Crystal record: Ag2ZrSSe2 (Cmc21)

Ag2ZrSSe2 was derived from Ag2SnSSe2 (Cmc21) by replacing Sn by Zr.

How was it computed?
The geometry is from r2SCAN (VASP, 450 eV cutoff) under symmetry constraints. Single-point runs followed with the hybrid HSE06 (VASP). Values from PBEsol (VASP) follow a separate relaxation.

Computing times, on virtual CPUs of a shared Intel Xeon server
Method | k-points | One run
r2SCAN (VASP) | 5×5×5 | 5.8 min on 2 CPUs
PBEsol (VASP) | 5×5×5 | 4.4 min on 1 CPU
rSCAN (VASP) | 5×5×5 | 7.7 min on 2 CPUs
r2SCAN0 (VASP) | 3×3×3 | 8.7 min on 16 CPUs
HSE06 (VASP) | 3×3×3 | 12 min on 16 CPUs
One run is the wall time to compute the 12-atom cell from scratch, at fixed geometry with those k-points, plus any analysis of its bands, orbitals and charges, which differs between methods.

The formation energy's elemental references include the S8 molecule.

Where are the atoms?
{"space_group": "Cmc21 (No. 36)", "abc_angstrom": [11.975, 7.218, 7.086], "angles": [90, 90, 90], "sites": [["S", "4a", 0, 0.6465, 0.3074], ["Se", "8b", 0.1711, 0.1502, 0.3854], ["Ag", "8b", 0.1336, 0.1925, 0.0309], ["Zr", "4a", 0, 0.3363, 0.4575]]}

Zr has 2 S at 2.48 and 2 Se at 2.50 Å; Ag has 1 S at 2.53 and 3 Se at 2.57 to 2.80 Å.

What does the calculation predict?
Band gap (eV): r2SCAN gives 1.11, HSE06 gives 1.63, PBEsol gives 0.60
Formation energy (eV/atom): r2SCAN gives −0.789, PBEsol gives −0.620
Volume per atom (Å³): r2SCAN gives 25.52, PBEsol gives 23.94
Harmonic-mean electron mass (m_e): r2SCAN gives 0.835

In r2SCAN the gap is direct; the valence edge is mainly Se p and Ag d; the conduction edge is mainly Zr d. r2SCAN0 typically makes a semiconductor's gap 0.7 eV too wide. The hybrid r2SCAN0 in the program VASP disagrees on the band gap, giving 2.45 eV.

What is known of its stability?
At 0 K, the machine-learned potential PET-OMAD-S finds no imaginary vibration at the zone centre.